Relaxed structures: Mo3S3Se2Te

One point defect at a time was put into Mo3S3Se2Te: S vacancy (site 2 of 3); Mo vacancy (next to 6 S); Te interstitial. The perfect cell has 36 atoms. Its lattice was held, and the atoms relaxed.

A neutral S vacancy (site 2 of 3) in Mo3S3Se2Te (P3m1), 36-atom cell, spin-polarized, relaxed in r2SCAN+D3(BJ):
{"group": "P3m1", "cell": {"a": 6.545, "c": 19.261}, "sites": [["Mo", "1a", 0, 0, 0.3354], ["Mo", "1b", "1/3", "2/3", 0.0114], ["Mo", "1c", "2/3", "1/3", 0.6599], ["Mo", "3d", 0.1668, 0.3335, 0.6601], ["Mo", "3d", 0.3333, 0.1666, 0.0117], ["Mo", "3d", 0.5001, 0.0001, 0.3354], ["S", "1a", 0, 0, 0.5845], ["S", "1c", "2/3", "1/3", 0.0889], ["S", "3d", 0.0051, 0.5026, 0.581], ["S", "3d", 0.1668, 0.3337, 0.0888], ["S", "3d", 0.5011, 0.0023, 0.7386], ["Se", "1b", "1/3", "2/3", 0.249], ["Se", "1b", "1/3", "2/3", 0.4217], ["Se", "3d", 0.3332, 0.1666, 0.4219], ["Se", "3d", 0.3333, 0.1667, 0.249], ["Te", "1c", "2/3", "1/3", 0.9119], ["Te", "3d", 0.1663, 0.3325, 0.9116]]}

A neutral S vacancy (site 2 of 3) in Mo3S3Se2Te (P3m1), 36-atom cell, spin-polarized, relaxed in rVV10:
{"group": "P3m1", "cell": {"a": 6.655, "c": 19.343}, "sites": [["Mo", "1a", 0, 0, 0.3359], ["Mo", "1b", "1/3", "2/3", 0.0112], ["Mo", "1c", "2/3", "1/3", 0.6599], ["Mo", "3d", 0.1672, 0.3344, 0.66], ["Mo", "3d", 0.3332, 0.1666, 0.0116], ["Mo", "3d", 0.5001, 0.0002, 0.3358], ["S", "1a", 0, 0, 0.5841], ["S", "1c", "2/3", "1/3", 0.0894], ["S", "3d", 0.0047, 0.5023, 0.5802], ["S", "3d", 0.1669, 0.3337, 0.0892], ["S", "3d", 0.501, 0.0019, 0.7393], ["Se", "1b", "1/3", "2/3", 0.2482], ["Se", "1b", "1/3", "2/3", 0.4233], ["Se", "3d", 0.3331, 0.1666, 0.4235], ["Se", "3d", 0.3333, 0.1666, 0.2482], ["Te", "1c", "2/3", "1/3", 0.9105], ["Te", "3d", 0.1662, 0.3324, 0.9101]]}

A neutral Mo vacancy (next to 6 S) in Mo3S3Se2Te (P3m1), 36-atom cell, spin-polarized, relaxed in r2SCAN+D3(BJ):
{"group": "P3m1", "cell": {"a": 6.545, "c": 19.261}, "sites": [["Mo", "1b", "1/3", "2/3", 0.335], ["Mo", "1c", "2/3", "1/3", 0.0116], ["Mo", "3d", 0.1667, 0.3333, 0.0118], ["Mo", "3d", 0.3335, 0.1668, 0.335], ["Mo", "3d", 0.5053, 0.0106, 0.6597], ["S", "1a", 0, 0, 0.0887], ["S", "1b", "1/3", "2/3", 0.5822], ["S", "1b", "1/3", "2/3", 0.7371], ["S", "3d", 0.3396, 0.1698, 0.583], ["S", "3d", 0.3482, 0.1741, 0.7398], ["S", "3d", 0.5001, 0.0002, 0.0886], ["Se", "1c", "2/3", "1/3", 0.2487], ["Se", "1c", "2/3", "1/3", 0.4217], ["Se", "3d", 0.1666, 0.3333, 0.4216], ["Se", "3d", 0.1667, 0.3333, 0.2488], ["Te", "1a", 0, 0, 0.9115], ["Te", "3d", 0.0003, 0.5002, 0.9115]]}

A neutral Mo vacancy (next to 6 S) in Mo3S3Se2Te (P3m1), 36-atom cell, spin-polarized, relaxed in rVV10 (doubtful):
{"group": "P3m1", "cell": {"a": 6.655, "c": 19.343}, "sites": [["Mo", "1b", "1/3", "2/3", 0.3354], ["Mo", "1c", "2/3", "1/3", 0.011], ["Mo", "3d", 0.1667, 0.3335, 0.0115], ["Mo", "3d", 0.3336, 0.1668, 0.3354], ["Mo", "3d", 0.5064, 0.0128, 0.6598], ["S", "1a", 0, 0, 0.0888], ["S", "1b", "1/3", "2/3", 0.5819], ["S", "1b", "1/3", "2/3", 0.7377], ["S", "3d", 0.3392, 0.1696, 0.5825], ["S", "3d", 0.3487, 0.1744, 0.7415], ["S", "3d", 0.5001, 0.0003, 0.0887], ["Se", "1c", "2/3", "1/3", 0.2479], ["Se", "1c", "2/3", "1/3", 0.4234], ["Se", "3d", 0.1666, 0.3333, 0.4232], ["Se", "3d", 0.1667, 0.3333, 0.2479], ["Te", "1a", 0, 0, 0.9098], ["Te", "3d", 0.0005, 0.5002, 0.9096]]}

A neutral Te interstitial in Mo3S3Se2Te (P3m1), 36-atom cell, spin-polarized, relaxed in r2SCAN+D3(BJ):
37
Lattice="3.2724 -5.6679 0 -6.5448 0 0 0 0 -19.2615" pbc="T T T"
Te -3.254 -3.73 -17.954
Te -1.581 -0.832 -17.954
Te 0.094 -3.73 -17.946
Te -4.849 -0.877 -17.873
S -1.594 -2.756 -15.559
Te -3.258 -5.574 -14.202
S 0.047 -5.576 -13.809
S -4.876 -2.767 -13.809
S -1.598 -2.754 -13.619
Mo -3.277 -3.683 -12.252
Mo 0.073 -3.719 -12.252
Mo -4.842 -0.881 -12.309
Mo -1.633 -0.836 -12.252
S -3.219 -5.597 -10.81
S -1.596 -2.755 -10.759
S 0.016 -5.586 -10.746
S -4.883 -2.735 -10.746
Se -1.595 -4.644 -8.061
Se 1.681 -4.647 -8.067
Se -3.227 -1.813 -8.062
Se 0.04 -1.811 -8.061
Mo -3.23 -5.59 -6.413
Mo 0.044 -5.59 -6.416
Mo -4.866 -2.758 -6.416
Mo -1.593 -2.757 -6.409
Se -1.592 -4.649 -4.765
Se 1.679 -4.646 -4.765
Se -3.231 -1.811 -4.766
Se 0.046 -1.812 -4.765
S -3.197 -3.698 -2.058
S 0.036 -3.697 -2.057
S -1.58 -0.897 -2.058
S -4.854 -0.874 -2.036
Mo -1.579 -4.662 -0.563
Mo 1.691 -4.653 -0.634
Mo -3.223 -1.815 -0.565
Mo 0.064 -1.816 -0.563

A neutral Te interstitial in Mo3S3Se2Te (P3m1), 36-atom cell, spin-polarized, relaxed in rVV10:
37
Lattice="3.3277 -5.7637 0 -6.6553 0 0 0 0 -19.3431" pbc="T T T"
Te -3.313 -3.796 -17.999
Te 0.1 -3.796 -17.987
Te -1.607 -0.841 -17.999
Te -4.929 -0.893 -17.904
S -1.629 -2.798 -15.649
Te -3.315 -5.667 -14.303
S 0.049 -5.669 -13.897
S -4.959 -2.816 -13.897
S -1.626 -2.8 -13.678
Mo -4.923 -0.896 -12.381
Mo 0.079 -3.784 -12.315
Mo -3.339 -3.747 -12.313
Mo -1.662 -0.843 -12.313
S -3.272 -5.692 -10.859
S 0.014 -5.681 -10.791
S -4.966 -2.78 -10.791
S -1.624 -2.801 -10.804
Se -1.623 -4.722 -8.118
Se 1.71 -4.726 -8.125
Se -3.281 -1.844 -8.118
Se 0.041 -1.841 -8.118
Mo -3.285 -5.685 -6.442
Mo 0.045 -5.684 -6.445
Mo -4.948 -2.805 -6.445
Mo -1.62 -2.804 -6.437
Se -1.619 -4.728 -4.766
Se 1.707 -4.724 -4.767
Se -3.286 -1.841 -4.767
Se 0.047 -1.842 -4.766
S -3.248 -3.761 -2.064
S 0.035 -3.759 -2.063
S -1.605 -0.915 -2.064
S -4.935 -0.889 -2.041
Mo -1.604 -4.743 -0.55
Mo 1.72 -4.731 -0.632
Mo -3.278 -1.846 -0.554
Mo 0.067 -1.847 -0.55
